Relaxed structures: Fe2B

One point defect at a time was put into Fe2B: B vacancy; Fe vacancy; H interstitial. The perfect cell has 24 atoms. Its lattice was held, and the atoms relaxed.

A neutral B vacancy in Fe2B (I4/mcm), 24-atom cell, spin-polarized, relaxed in PBEsol:
{"group": "I422", "cell": {"a": 7.048, "c": 8.313}, "sites": [["B", "2b", 0, 0, 0.5], ["B", "4c", 0, 0.5, 0], ["B", "4d", 0, 0.5, 0.25], ["B", "4e", 0, 0, 0.2553], ["Fe", "16k", 0.082, 0.2463, 0.8758], ["Fe", "16k", 0.0862, 0.2516, 0.3758]]}

A neutral Fe vacancy in Fe2B (I4/mcm), 24-atom cell, spin-polarized, relaxed in PBEsol:
{"group": "Imm2", "cell": {"a": 7.048, "b": 8.313, "c": 7.048}, "sites": [["B", "8e", 0.2476, 0.1193, 0.7459], ["B", "8e", 0.2498, 0.1246, 0.2521], ["Fe", "2a", 0, 0, 0.3561], ["Fe", "2b", 0, 0.5, 0.335], ["Fe", "2b", 0, 0.5, 0.6663], ["Fe", "4c", 0.1632, 0.5, 0.0001], ["Fe", "4c", 0.1637, 0, 0.9974], ["Fe", "4d", 0, 0.2398, 0.8276], ["Fe", "4d", 0, 0.248, 0.1661], ["Fe", "8e", 0.1666, 0.2508, 0.5007]]}

A neutral H interstitial in Fe2B (I4/mcm), 24-atom cell, spin-polarized, relaxed in PBEsol:
25
Lattice="-4.984 0 -4.1563 0 -4.984 4.1563 0 4.984 4.1563" pbc="T T T"
Fe -4.146 1.654 -2.027
Fe -4.125 -1.599 -0.026
Fe -1.663 -0.829 -0.004
Fe -3.315 0.823 0.01
Fe -4.157 3.313 -0.001
H -4.434 -3.042 0.552
B -2.455 -2.482 1.06
B -0.01 -0.037 1.06
B -2.495 2.492 1.053
Fe -0.815 -1.677 2.083
Fe -3.308 -0.821 2.087
Fe -1.671 0.816 2.087
Fe -4.159 1.667 2.076
Fe -0.821 3.313 2.079
Fe -3.306 4.163 2.062
B -2.492 -2.487 3.102
B -4.983 -0.012 3.102
B -0.005 0 3.102
B -2.48 2.491 3.102
Fe -0.892 -3.351 4.13
Fe -3.297 0.805 4.147
Fe -1.658 -0.834 4.154
Fe -0.821 1.665 4.155
B 0 0.003 5.209
Fe -1.671 0.814 6.219
